Computed properties of Zn4In3HgAl4 (I4mm)

Zn4In3HgAl4 was built from ZnInGa (P4/nmm) by replacing Ga by Al, then replacing 25% of the In by Hg in an ordered pattern.

r2SCAN: meta-GGA DFT (our DFT code), gave the structure
PBEsol: plane-wave DFT (our DFT code), relaxed for itself
PET-OMAD-S: machine-learned potential, relaxed for itself

Computing times, on virtual CPUs of a shared Intel Xeon server
Method | k-points | One run
r2SCAN (our DFT code) | 6×6×6 | 2.3 min on 1 CPU
r2SCAN (VASP) | 6×6×6 | not given
PBEsol (our DFT code) | 6×6×6 | 75 s on 1 CPU
r2SCAN+D3(BJ) (our DFT code) | 6×6×6 | 77 s on 1 CPU
HSE06 (our DFT code) | 6×6×6 | 1.8 min on 8 CPUs
HSEsol+SOC (our DFT code) | 6×6×6 | 9.5 min on 16 CPUs
PET-OMAD-S | n/a | under 1 s on 1 CPU
One run is the wall time to compute the 12-atom cell from scratch, at fixed geometry with those k-points, plus any analysis of its bands, orbitals and charges, which differs between methods.

The density of states is a broadened average over interpolated bands, and can be 20% or more from the value at the Fermi level itself.

The crystal is tetragonal (I4mm). Its primitive cell in POSCAR format:
Zn4In3HgAl4
1.0
-4.0159 4.0159 0
-4.0159 -4.0159 0
4.0159 0 7.0107
Zn Al Hg In
4 4 1 3
Direct
0.8726 0.8726 0.2452
0.3742 0.3742 0.2484
0.6265 0.1265 0.7531
0.1265 0.6265 0.7531
0.0013 0.0013 0.0007
0.4994 0.4994 0.0007
0.0013 0.4994 0.0007
0.4994 0.0013 0.0007
0.0654 0.0654 0.6308
0.5701 0.5701 0.6402
0.4316 0.9316 0.3632
0.9316 0.4316 0.3632

Property | r2SCAN | PBEsol | PET-OMAD-S
Formation energy (eV/atom) | 0.063 | 0.046 | 0.052
Volume per atom (Å³) | 18.84 | 18.62 | 18.81
Bulk modulus (GPa) | n/a | 65 | 59
Density of states within 0.4 eV of E_F (states/eV per atom) | 0.30 | 0.32 | n/a
Shear modulus (GPa) | n/a | 23 | 20

It has no band gap in r2SCAN. It has none in HSE06 or HSEsol+SOC either. With 7×7×7 k-points in place of 6×6×6, r2SCAN gives a density of states within 0.4 eV of E_F of 0.35 states/eV per atom. OptPBE-vdW in the program VASP disagrees on the volume per atom, giving 20.31 Å³.

At 0 K, PBEsol finds no imaginary vibration at the zone centre. In r2SCAN it is unstable against its elements.